Al3InTe4 (Pm-3m)

This crystal was modelled from InTe (Fm-3m) by replacing 75% of the In by Al in an ordered pattern.

Method
The geometry is from r2SCAN (our DFT code, 500 eV cutoff) under symmetry constraints. Single-point runs followed with RPA@r2SCAN (VASP). Values from the hybrid HSE06 (our DFT code) and PBEsol (our DFT code) follow a separate relaxation.

Computing times, on virtual CPUs of a shared AMD EPYC server
Method | k-points | One run
r2SCAN (our DFT code) | 6×6×6 | 40 s on 1 CPU
r2SCAN (VASP) | 6×6×6 | not given
PBEsol (our DFT code) | 6×6×6 | 20 s on 1 CPU
HSE06 (our DFT code) | 5×5×5 | 29 s on 4 CPUs
RPA@r2SCAN (VASP) | n/a | not given
One run is the wall time to compute the 8-atom cell from scratch, at fixed geometry with those k-points, plus any analysis of its bands, orbitals and charges, which differs between methods. The RPA's time for a cell covers about twenty starts of its program, on the primitive cell and several k-meshes, which count as one run.

The RPA's numerical error is about 5 meV per atom in a crystal with a clear gap and 15 in one without, or at times three times that, so it doesn't resolve smaller differences. HSE06 tends to make a metal's bands too wide and its moments too large, so a GGA is often nearer to measurement. The density of states is a broadened average over interpolated bands, and can be 20% or more from the value at the Fermi level itself.

Structure
The crystal is cubic (Pm-3m). Its primitive cell in JSON:
{"lattice_angstrom": [[0.0, 0.0, -5.9517], [0.0, -5.9517, 0.0], [-5.9517, 0.0, 0.0]], "species": ["Al", "Al", "Al", "In", "Te", "Te", "Te", "Te"], "fractional": [[0.0, 0.0, 0.0], [0.0, 0.5, 0.5], [0.5, 0.0, 0.5], [0.5, 0.5, 0.0], [0.5, 0.5, 0.5], [0.5, 0.0, 0.0], [0.0, 0.5, 0.0], [0.0, 0.0, 0.5]]}

Properties
Method | Formation energy (eV/atom) | Volume per atom (Å³) | Bulk modulus (GPa) | Density of states within 0.4 eV of E_F (states/eV per atom)
r2SCAN | −0.236 | 26.35 | n/a | 0.37
HSE06 | −0.236 | 25.98 | 56 | 0.36
PBEsol | −0.216 | 25.56 | 57 | 0.38
RPA@r2SCAN | −0.287 | n/a | n/a | n/a

It has no band gap in r2SCAN, and the states at the Fermi level are mainly Te p and Al s. It has none in HSE06 either.

Stability
At 0 K, r2SCAN finds no imaginary vibration at the zone centre. Its r2SCAN energy of mixing from InTe and AlTe in the Fm-3m structure is +32 meV/atom. In RPA@r2SCAN (VASP), at the r2SCAN geometry, this crystal's energy of mixing from InTe and AlTe in the Fm-3m structure is 33.2 meV/atom.